Crystal record: ScBr2I (C2/m)

The starting structure is a calculated one, made by putting other elements into a structure from the Materials Project or the Crystallography Open Database and relaxing it with the learned potential PET-OMat.

We optimised the atoms and lattice with plane-wave HSE06+D3 in VASP, keeping the symmetry. For comparison we relaxed it with r2SCAN+D3(BJ) (VASP) and the machine-learned potential MACE-MPA-0+D3(BJ).

Computing times, on virtual CPUs of a shared Intel Xeon server
Method | k-points | One run
HSE06+D3 (VASP) | 2×2×2 | not given
r2SCAN+D3(BJ) (VASP) | 5×5×4 | not given
r2SCAN (GPAW) | 5×5×4 | 26 min on 2 CPUs
DD-RSH-CAM (VASP) | 3×3×2 | not given
MACE-MPA-0+D3(BJ) | n/a | under 1 s on 1 CPU
One run is the wall time to compute the 8-atom cell from scratch, at fixed geometry with those k-points, plus any analysis of its bands, orbitals and charges, which differs between methods. One run of DD-RSH-CAM (VASP) leaves out the run for its permittivity. Semilocal runs correct the energies, forces and stresses of HSE06+D3 (VASP) for a coarse k-mesh, and a single run's time leaves them out.

Spin-orbit coupling is left out of the properties listed below, though the crystal holds I. The formation energy's elemental references include the Br2 molecule and the I2 molecule. HSE06+D3 (VASP): In tests on layered crystals, this functional mostly had a layer's own lattice within 1%, but put the layers 2 to 3% too far apart. The HSE06+D3 k-mesh is coarse, which can put its gap about 0.1 eV off.

{"space_group": "C2/m (No. 12)", "abc_angstrom": [6.763, 12.258, 6.959], "angles": [90, 105.48, 90], "sites": [["Sc", "4g", 0, 0.1705, 0], ["Br", "8j", 0.2416, 0.3178, 0.2262], ["I", "4i", 0.2209, 0, 0.2525]]}

At 0 K, rev-vdW-DF2 in the program VASP finds no imaginary vibration at the zone centre.

Property | Method and value
Band gap (eV) | HSE06+D3 gives 3.67, r2SCAN+D3(BJ) gives 2.77
Formation energy (eV/atom) | r2SCAN+D3(BJ) gives −2.024, MACE-MPA-0+D3(BJ) gives −1.888
Volume per atom (Å³) | HSE06+D3 gives 34.75, r2SCAN+D3(BJ) gives 33.27, MACE-MPA-0+D3(BJ) gives 33.20
Bulk modulus (GPa) | HSE06+D3 gives 11, r2SCAN+D3(BJ) gives 16, MACE-MPA-0+D3(BJ) gives 12

In HSE06+D3 the gap is indirect; the valence edge is mainly I p and Br p; the conduction edge is mainly Sc d. The hybrid DD-RSH-CAM in the program VASP disagrees on the band gap, giving 4.80 eV.